MgHgZnS3 (Imm2)

The starting structure is that of ZnS (F-43m), with 1/3 of the Zn replaced by Mg and 1/3 of the Zn replaced by Hg in one ordered arrangement.

Structure relaxed by HSE06 in the program VASP. Relaxed separately: r2SCAN (VASP) and the machine-learned potential PET-OMat-S+D3(BJ).

Computing times, on virtual CPUs of a shared Intel Xeon server
Method | k-points | One run
HSE06 (VASP) | 4×4×4 | 5.2 min on 8 CPUs
r2SCAN (VASP) | 6×6×6 | 4.1 min on 1 CPU
SCAN (VASP) | 6×6×6 | 4.5 min on 1 CPU
mTASK (VASP) | 6×6×6 | 4.5 min on 1 CPU
HSE12s (VASP) | 4×4×4 | 2.5 min on 12 CPUs
PET-OMat-S+D3(BJ) | n/a | under 1 s on 1 CPU
One run is the wall time to compute the 6-atom cell from scratch, at fixed geometry with those k-points, plus any analysis of its bands, orbitals and charges, which differs between methods. Semilocal runs correct the energies, forces and stresses of HSE06 (VASP) for a coarse k-mesh, and a single run's time leaves them out.

Spin-orbit coupling is left out of the properties listed below, though the crystal holds Hg. The formation energy's elemental references include the S8 molecule. The HSE06 k-mesh is coarse, which can put its gap about 0.05 eV off.

The crystal is orthorhombic (Imm2). Its primitive cell in JSON:
{"lattice_angstrom": [[0.0, 3.9999, 0.0], [-4.0062, 0.0, 0.0], [-2.0031, 2.0, 8.5184]], "species": ["Mg", "S", "S", "S", "Zn", "Hg"], "fractional": [[0.3386, 0.3386, 0.3228], [0.2572, 0.7572, 0.4857], [0.9215, 0.4215, 0.157], [0.5718, 0.0718, 0.8565], [0.9968, 0.9968, 0.0063], [0.6641, 0.6641, 0.6717]]}

Property | HSE06 | r2SCAN | PET-OMat-S+D3(BJ)
Band gap (eV) | 2.28 | 1.66 | n/a
Formation energy (eV/atom) | −0.887 | −0.926 | −0.841
Volume per atom (Å³) | 22.75 | 22.61 | 22.41
Bulk modulus (GPa) | n/a | n/a | 63
Harmonic-mean electron mass (m_e) | n/a | 0.186 | n/a
Harmonic-mean hole mass (m_e) | n/a | 0.47 | n/a

In HSE06 the gap is direct; the valence edge is mainly S p; the conduction edge is mainly S s and Hg s.

At 0 K, PBEsol in the program VASP finds no imaginary vibration at the zone centre.